Relaxed structures: ZnSnPAs

In ZnSnPAs, every Sn atom was replaced by Si, Ge or Pb. Each began in the structure of ZnSnPAs, and the atoms and the lattice relaxed within its symmetry.

ZnPbPAs (R3m), relaxed in PBE (Quantum ESPRESSO):
{"group": "R3m", "cell": {"a": 4.212, "c": 20.473}, "sites": [["As", "3a", 0, 0, 0.3626], ["P", "3a", 0, 0, 0.8863], ["Pb", "3a", 0, 0, 0.4957], ["Zn", "3a", 0, 0, 0.0054]]}

ZnPbPAs (R3m), held on the lattice of ZnSnPAs, relaxed in PBE (Quantum ESPRESSO):
{"group": "R3m", "cell": {"a": 4.138, "c": 20.061}, "sites": [["As", "3a", 0, 0, 0.3618], ["P", "3a", 0, 0, 0.8867], ["Pb", "3a", 0, 0, 0.4953], ["Zn", "3a", 0, 0, 0.0061]]}
